Relaxed structures: GaN

Biaxial strain was applied to GaN in the (110) plane. Positive strain is tensile. The atoms and the rest of the lattice relaxed, so that the only stress is the imposed one.

GaN (F-43m), -1.2% biaxial strain in the (110) plane, relaxed in r2SCAN (our DFT code):
{"group": "Imm2", "cell": {"a": 3.142, "b": 3.203, "c": 4.444}, "sites": [["Ga", "2a", 0, 0, 0.9985], ["N", "2b", 0, 0.5, 0.7515]]}

GaN (F-43m), -1.2% biaxial strain in the (110) plane, relaxed in PBEsol+D3(BJ) (our DFT code):
{"group": "Imm2", "cell": {"a": 3.125, "b": 3.186, "c": 4.419}, "sites": [["Ga", "2a", 0, 0, 0.9983], ["N", "2b", 0, 0.5, 0.7517]]}

GaN (F-43m), -1.2% biaxial strain in the (110) plane, relaxed in LDA (SIESTA):
{"group": "Imm2", "cell": {"a": 3.123, "b": 3.184, "c": 4.417}, "sites": [["Ga", "2a", 0, 0, 0.9983], ["N", "2b", 0, 0.5, 0.7517]]}

GaN (F-43m), +1.2% biaxial strain in the (110) plane, relaxed in r2SCAN (our DFT code):
{"group": "Imm2", "cell": {"a": 3.161, "b": 3.219, "c": 4.552}, "sites": [["Ga", "2a", 0, 0, 0.9988], ["N", "2b", 0, 0.5, 0.7512]]}

GaN (F-43m), +1.2% biaxial strain in the (110) plane, relaxed in PBEsol+D3(BJ) (our DFT code):
{"group": "Imm2", "cell": {"a": 3.142, "b": 3.201, "c": 4.527}, "sites": [["Ga", "2a", 0, 0, 0.9986], ["N", "2b", 0, 0.5, 0.7514]]}

GaN (F-43m), +1.2% biaxial strain in the (110) plane, relaxed in LDA (SIESTA):
{"group": "Imm2", "cell": {"a": 3.14, "b": 3.199, "c": 4.524}, "sites": [["Ga", "2a", 0, 0, 0.9986], ["N", "2b", 0, 0.5, 0.7514]]}

GaN (F-43m), +2.4% biaxial strain in the (110) plane, relaxed in r2SCAN (our DFT code):
{"group": "Imm2", "cell": {"a": 3.143, "b": 3.257, "c": 4.606}, "sites": [["Ga", "2a", 0, 0, 0.9978], ["N", "2b", 0, 0.5, 0.7522]]}

GaN (F-43m), +2.4% biaxial strain in the (110) plane, relaxed in PBEsol+D3(BJ) (our DFT code):
{"group": "Imm2", "cell": {"a": 3.123, "b": 3.239, "c": 4.58}, "sites": [["Ga", "2a", 0, 0, 0.9975], ["N", "2b", 0, 0.5, 0.7525]]}

GaN (F-43m), +2.4% biaxial strain in the (110) plane, relaxed in r2SCAN+D4 (our DFT code):
{"group": "Imm2", "cell": {"a": 3.133, "b": 3.247, "c": 4.592}, "sites": [["Ga", "2a", 0, 0, 0.0023], ["N", "2b", 0, 0.5, 0.2477]]}

GaN (F-43m), +2.4% biaxial strain in the (110) plane, relaxed in LDA (SIESTA):
{"group": "Imm2", "cell": {"a": 3.122, "b": 3.237, "c": 4.578}, "sites": [["Ga", "2a", 0, 0, 0.9975], ["N", "2b", 0, 0.5, 0.7525]]}

GaN (F-43m), +2.4% biaxial strain in the (110) plane, other dimensions held, relaxed in r2SCAN (our DFT code):
{"group": "Imm2", "cell": {"a": 3.18, "b": 3.257, "c": 4.606}, "sites": [["Ga", "2a", 0, 0, 0.9986], ["N", "2b", 0, 0.5, 0.7514]]}

GaN (F-43m), +2.4% biaxial strain in the (110) plane, other dimensions held, relaxed in PBEsol+D3(BJ) (our DFT code):
{"group": "Imm2", "cell": {"a": 3.163, "b": 3.239, "c": 4.58}, "sites": [["Ga", "2a", 0, 0, 0.9984], ["N", "2b", 0, 0.5, 0.7516]]}

GaN (F-43m), +2.4% biaxial strain in the (110) plane, other dimensions held, relaxed in LDA (SIESTA):
{"group": "Imm2", "cell": {"a": 3.161, "b": 3.237, "c": 4.578}, "sites": [["Ga", "2a", 0, 0, 0.9984], ["N", "2b", 0, 0.5, 0.7516]]}
